Relaxed structures from a DFT study of InGaZnO4 (R3m) with Si on 25% of the Zn sites (3.1×10²¹ cm⁻³); crystal with Ga and Zn in separate layers, periodic array of neutral dopants, at the undoped r2SCAN lattice

They can include metastable forms, forms that only their symmetry keeps from distorting, and reference structures, such as a clean host or a free molecule. Many lattices were held, and may come from another functional.

A doped cell (Ga4In4Zn3SiO16), relaxed in r2SCAN on the undoped crystal's lattice:
{"group": "R3m", "cell": {"a": 6.621, "c": 25.765}, "sites": [["Ga", "3a", 0, 0, 0.572], ["Ga", "9b", 0.0016, 0.5008, 0.5656], ["In", "3a", 0, 0, 0.7831], ["In", "9b", 0.1699, 0.3397, 0.1165], ["O", "3a", 0, 0, 0.0683], ["O", "3a", 0, 0, 0.4969], ["O", "3a", 0, 0, 0.648], ["O", "3a", 0, 0, 0.8974], ["O", "9b", 0.003, 0.5015, 0.0755], ["O", "9b", 0.0131, 0.5066, 0.9125], ["O", "9b", 0.0581, 0.529, 0.651], ["O", "9b", 0.1727, 0.3455, 0.8242], ["Si", "3a", 0, 0, 0.0039], ["Zn", "9b", 0.1667, 0.3334, 0.3328]]}
